Orthorhombic MgGeO2 from first principles

This crystal was derived from MgZnO2 (Amm2; itself made from MgO by substitution) by replacing Zn by Ge.

PBE: plane-wave DFT (VASP), gave the structure
MACE-MPA-0: machine-learned potential, relaxed for itself

Computing times, on virtual CPUs of a shared server
Method | k-points | One run
PBE (VASP) | 8×8×8 | 2.2 min on 8 CPUs
MACE-MPA-0 | n/a | under 1 s on 1 CPU
One run is the wall time to compute the 12-atom cell from scratch, at fixed geometry with those k-points, plus any analysis of its bands, orbitals and charges, which differs between methods.

An atom moved by 0.9 Å as the cell relaxed, so its bonds may not be those that it was built with. The cell's proportions changed by 45% as it relaxed. A machine-learned potential finds that this structure, once disturbed, distorts and gains at least 118 meV per atom.

The crystal is orthorhombic, Amm2 (No. 38), with a = 4.156 Å, b = 4.152 Å, c = 18.081 Å. Its sites are O 2b (1/2, 0, 0.6267), 2a (0, 0, 0.1272), 2b (1/2, 0, 0.3835), 2a (0, 0, 0.8830), 2b (1/2, 0, 0.9809), 2a (0, 0, 0.5083); Mg 2a (0, 0, 0.9987), 2b (1/2, 0, 0.4991), 2a (0, 0, 0.6177); Ge 2b (1/2, 0, 0.1723), 2a (0, 0, 0.3350), 2b (1/2, 0, 0.8676).

At 0 K, MACE-MPA-0 finds it unstable, with imaginary vibration at the zone centre (down to 230i cm⁻¹).

Property | Method and value
Formation energy (eV/atom) | PBE gives −1.724, MACE-MPA-0 gives −1.862
Volume per atom (Å³) | PBE gives 13.00, MACE-MPA-0 gives 12.91

It has no band gap in PBE.